Relaxed structures: BiSbTe2

In BiSbTe2, every Te atom was replaced by S or Se. Each began in the structure of BiSbTe2, and the atoms and the lattice relaxed within its symmetry.

BiSbTe2 (P3m1), relaxed in PBE+D3(BJ) (VASP):
{"group": "P3m1", "cell": {"a": 4.358, "c": 23.631}, "sites": [["Bi", "1a", 0, 0, 0.47], ["Bi", "1b", "1/3", "2/3", 0.873], ["Bi", "1c", "2/3", "1/3", 0.2909], ["Sb", "1a", 0, 0, 0.7059], ["Sb", "1b", "1/3", "2/3", 0.124], ["Sb", "1c", "2/3", "1/3", 0.5387], ["Te", "1a", 0, 0, 0.2064], ["Te", "1a", 0, 0, 0.9476], ["Te", "1b", "1/3", "2/3", 0.3663], ["Te", "1b", "1/3", "2/3", 0.6355], ["Te", "1c", "2/3", "1/3", 0.054], ["Te", "1c", "2/3", "1/3", 0.7876]]}

BiSbS2 (P3m1), relaxed in PBE+D3(BJ) (VASP):
{"group": "P3m1", "cell": {"a": 4.037, "c": 21.747}, "sites": [["Bi", "1a", 0, 0, 0.4645], ["Bi", "1b", "1/3", "2/3", 0.8774], ["Bi", "1c", "2/3", "1/3", 0.2816], ["S", "1a", 0, 0, 0.2002], ["S", "1a", 0, 0, 0.9431], ["S", "1b", "1/3", "2/3", 0.35], ["S", "1b", "1/3", "2/3", 0.6514], ["S", "1c", "2/3", "1/3", 0.0584], ["S", "1c", "2/3", "1/3", 0.7928], ["Sb", "1a", 0, 0, 0.7151], ["Sb", "1b", "1/3", "2/3", 0.1194], ["Sb", "1c", "2/3", "1/3", 0.5461]]}

BiSbSe2 (P3m1), relaxed in PBE+D3(BJ) (VASP):
{"group": "P3m1", "cell": {"a": 4.155, "c": 22.452}, "sites": [["Bi", "1a", 0, 0, 0.4667], ["Bi", "1b", "1/3", "2/3", 0.8764], ["Bi", "1c", "2/3", "1/3", 0.2853], ["Sb", "1a", 0, 0, 0.7117], ["Sb", "1b", "1/3", "2/3", 0.1206], ["Sb", "1c", "2/3", "1/3", 0.5429], ["Se", "1a", 0, 0, 0.2021], ["Se", "1a", 0, 0, 0.9464], ["Se", "1b", "1/3", "2/3", 0.3569], ["Se", "1b", "1/3", "2/3", 0.6446], ["Se", "1c", "2/3", "1/3", 0.0549], ["Se", "1c", "2/3", "1/3", 0.7915]]}

BiSbSe2 (P3m1), held on the lattice of BiSbTe2, relaxed in PBE+D3(BJ) (VASP):
{"group": "P3m1", "cell": {"a": 4.361, "c": 23.568}, "sites": [["Bi", "1a", 0, 0, 0.4698], ["Bi", "1b", "1/3", "2/3", 0.8481], ["Bi", "1c", "2/3", "1/3", 0.3012], ["Sb", "1a", 0, 0, 0.6959], ["Sb", "1b", "1/3", "2/3", 0.1494], ["Sb", "1c", "2/3", "1/3", 0.5385], ["Se", "1a", 0, 0, 0.2253], ["Se", "1a", 0, 0, 0.9103], ["Se", "1b", "1/3", "2/3", 0.3656], ["Se", "1b", "1/3", "2/3", 0.6357], ["Se", "1c", "2/3", "1/3", 0.0911], ["Se", "1c", "2/3", "1/3", 0.769]]}
